Relaxed structures: TaPtZn2

Films of TaPtZn2 with (110) faces were cut to different thicknesses. Each has the bulk's composition, and bare surfaces. The in-plane lattice was held at the bulk's, and all atoms relaxed.

TaPtZn2 (P4mm), relaxed in r2SCAN+rVV10+SOC:
{"group": "P4mm", "cell": {"a": 2.851, "c": 7.262}, "sites": [["Pt", "1b", 0.5, 0.5, 0.7325], ["Ta", "1a", 0, 0, 0.0017], ["Zn", "1a", 0, 0, 0.4916], ["Zn", "1b", 0.5, 0.5, 0.2622]]}

The (110) surface of TaPtZn2 (P4mm), 4.0 Å film, relaxed in r2SCAN:
8
Lattice="7.3262 0 0 0 4.0407 0 0 0 15.0113" pbc="T T F"
Zn 3.614 2.02 6.175
Pt 2.029 0 6.539
Zn 5.267 0 6.597
Ta 0.167 2.02 6.613
Ta 0.167 0 8.398
Zn 5.267 2.02 8.414
Pt 2.029 2.02 8.473
Zn 3.614 0 8.836

The (110) surface of TaPtZn2 (P4mm), 4.0 Å film, relaxed in PBEsol:
8
Lattice="7.3023 0 0 0 4.0182 0 0 0 15.0113" pbc="T T F"
Zn 3.611 2.009 6.199
Pt 2.013 0 6.549
Zn 5.262 0 6.599
Ta 0.155 2.009 6.614
Ta 0.155 0 8.398
Zn 5.262 2.009 8.412
Pt 2.013 2.009 8.462
Zn 3.611 0 8.813

The (110) surface of TaPtZn2 (P4mm), 4.0 Å film, relaxed in r2SCAN+rVV10+SOC:
8
Lattice="7.2613 0 0 0 4.0314 0 0 0 15.0113" pbc="T T F"
Zn 3.585 2.016 6.149
Pt 2.023 0 6.548
Zn 5.204 0 6.595
Ta 0.167 2.016 6.61
Ta 0.167 0 8.401
Zn 5.204 2.016 8.416
Pt 2.023 2.016 8.464
Zn 3.585 0 8.862

The (110) surface of TaPtZn2 (P4mm), 6.0 Å film, relaxed in r2SCAN:
12
Lattice="7.3262 0 0 0 4.0407 0 0 0 17.0225" pbc="T T F"
Zn 3.608 2.02 6.162
Zn 5.315 0 6.427
Pt 1.976 0 6.552
Ta 0.236 2.02 6.601
Zn 3.716 0 8.511
Ta 7.244 0 8.511
Pt 1.986 2.02 8.511
Zn 5.343 2.02 8.511
Ta 0.236 2.02 10.422
Pt 1.976 0 10.471
Zn 5.315 0 10.596
Zn 3.608 2.02 10.861

The (110) surface of TaPtZn2 (P4mm), 6.0 Å film, relaxed in PBEsol:
12
Lattice="7.3023 0 0 0 4.0182 0 0 0 17.0225" pbc="T T F"
Zn 3.599 2.009 6.186
Zn 5.314 0 6.426
Pt 1.964 0 6.57
Ta 0.221 2.009 6.603
Zn 3.714 0 8.511
Ta 7.217 0 8.511
Pt 1.969 2.009 8.511
Zn 5.331 2.009 8.511
Ta 0.221 2.009 10.419
Pt 1.964 0 10.452
Zn 5.314 0 10.597
Zn 3.599 2.009 10.837

The (110) surface of TaPtZn2 (P4mm), 6.0 Å film, relaxed in r2SCAN+rVV10+SOC:
12
Lattice="7.2613 0 0 0 4.0314 0 0 0 17.0225" pbc="T T F"
Zn 3.576 2.016 6.159
Zn 5.264 0 6.416
Pt 1.958 0 6.564
Ta 0.235 2.016 6.585
Zn 3.699 0 8.511
Ta 7.174 0 8.511
Pt 1.97 2.016 8.511
Zn 5.29 2.016 8.511
Ta 0.235 2.016 10.438
Pt 1.958 0 10.458
Zn 5.264 0 10.607
Zn 3.576 2.016 10.863

The (110) surface of TaPtZn2 (P4mm), 8.0 Å film, relaxed in r2SCAN:
16
Lattice="7.3262 0 0 0 4.0407 0 0 0 19.0338" pbc="T T F"
Zn 3.545 2.02 6.097
Zn 5.332 0 6.422
Ta 0.305 2.02 6.522
Pt 2.006 0 6.596
Zn 5.386 2.02 8.311
Zn 3.754 0 8.549
Ta 7.248 0 8.466
Pt 1.904 2.02 8.564
Pt 1.904 0 10.469
Zn 3.754 2.02 10.485
Ta 7.248 2.02 10.568
Zn 5.386 0 10.723
Pt 2.006 2.02 12.438
Ta 0.305 0 12.512
Zn 5.332 2.02 12.611
Zn 3.545 0 12.936

The (110) surface of TaPtZn2 (P4mm), 8.0 Å film, relaxed in PBEsol:
16
Lattice="7.3023 0 0 0 4.0182 0 0 0 19.0338" pbc="T T F"
Zn 3.537 2.009 6.133
Zn 5.324 0 6.431
Ta 0.295 2.009 6.531
Pt 1.994 0 6.619
Zn 5.371 2.009 8.312
Ta 7.224 0 8.47
Zn 3.747 0 8.556
Pt 1.892 2.009 8.572
Pt 1.892 0 10.462
Zn 3.747 2.009 10.478
Ta 7.224 2.009 10.564
Zn 5.371 0 10.722
Pt 1.994 2.009 12.415
Ta 0.295 0 12.503
Zn 5.324 2.009 12.603
Zn 3.537 0 12.901

The (110) surface of TaPtZn2 (P4mm), 8.0 Å film, relaxed in r2SCAN+rVV10+SOC:
16
Lattice="7.2613 0 0 0 4.0314 0 0 0 19.0338" pbc="T T F"
Zn 3.516 2.016 6.083
Zn 5.266 0 6.42
Ta 0.304 2.016 6.518
Pt 2 0 6.613
Zn 5.329 2.016 8.298
Ta 7.176 0 8.467
Zn 3.736 0 8.562
Pt 1.891 2.016 8.567
Pt 1.891 0 10.467
Zn 3.736 2.016 10.472
Ta 7.176 2.016 10.566
Zn 5.329 0 10.735
Pt 2 2.016 12.42
Ta 0.304 0 12.515
Zn 5.266 2.016 12.614
Zn 3.516 0 12.951
